Relaxed structures: V2CuGa

Films of V2CuGa were cut with (001) or (010) faces. Each has the bulk's composition, and bare surfaces. Indices refer to the conventional cell of the ordered crystal (P21/m). The in-plane lattice was held at the bulk's, and all atoms relaxed.

The (001) surface of V2CuGa (P21/m), 8.3 Å film, relaxed in r2SCAN:
8
Lattice="3.9828 0 0 0 3.1609 0 0 0 19.2894" pbc="T T F"
Ga 3.577 2.371 6.489
Cu 1.586 0.79 6.558
V 3.577 0.79 8.649
V 1.586 2.371 8.6
V 3.577 2.371 10.64
V 1.586 0.79 10.69
Cu 1.586 2.371 12.731
Ga 3.577 0.79 12.801

The (001) surface of V2CuGa (P21/m), 8.3 Å film, relaxed in PBEsol:
8
Lattice="3.9811 0 0 0 3.1232 0 0 0 19.2894" pbc="T T F"
Ga 3.576 2.342 6.494
Cu 1.585 0.781 6.582
V 1.585 2.342 8.617
V 3.576 0.781 8.658
V 3.576 2.342 10.631
V 1.585 0.781 10.673
Cu 1.585 2.342 12.708
Ga 3.576 0.781 12.795

The (010) surface of V2CuGa (P21/m), 9.4 Å film, relaxed in r2SCAN:
24
Lattice="8.3701 0.027 0 -0.181 3.9787 0 0 0 20.8086" pbc="T T F"
Ga 3.055 0.205 6.43
Cu 5.088 1.78 6.541
V 0.818 2.041 6.636
V 7.291 3.96 6.616
Ga 5.085 3.79 7.946
V 1.05 0.044 8.074
V 7.189 1.957 8.063
Cu 3.041 2.188 8.053
Ga 3.118 0.182 9.603
Cu 5.111 1.823 9.634
V 0.963 2.042 9.629
V 7.149 3.951 9.601
V 1.04 0.055 11.208
V 7.226 1.963 11.18
Cu 3.078 2.183 11.175
Ga 5.071 3.823 11.206
V 1 2.048 12.746
V 7.139 3.962 12.735
Cu 5.148 1.817 12.756
Ga 3.104 0.216 12.863
V 0.898 0.046 14.193
V 7.372 1.964 14.173
Cu 3.101 2.225 14.267
Ga 5.134 3.8 14.379

The (010) surface of V2CuGa (P21/m), 9.4 Å film, relaxed in PBEsol:
24
Lattice="8.3489 -0.0004 0 -0.1936 3.9764 0 0 0 20.8086" pbc="T T F"
Ga 3.028 0.216 6.447
Cu 5.084 1.746 6.582
V 0.799 2.055 6.688
V 7.261 3.927 6.677
Ga 5.061 3.752 7.972
V 1.044 0.05 8.104
V 7.173 1.927 8.095
Cu 3.017 2.196 8.07
Ga 3.099 0.193 9.617
Cu 5.095 1.786 9.637
V 0.951 2.044 9.635
V 7.127 3.92 9.603
V 1.028 0.056 11.206
V 7.204 1.932 11.173
Cu 3.06 2.19 11.171
Ga 5.057 3.783 11.192
Cu 5.139 1.78 12.739
V 0.983 2.049 12.713
V 7.112 3.926 12.704
Ga 3.094 0.224 12.837
V 0.894 0.049 14.132
V 7.356 1.921 14.12
Cu 3.071 2.231 14.227
Ga 5.127 3.76 14.362
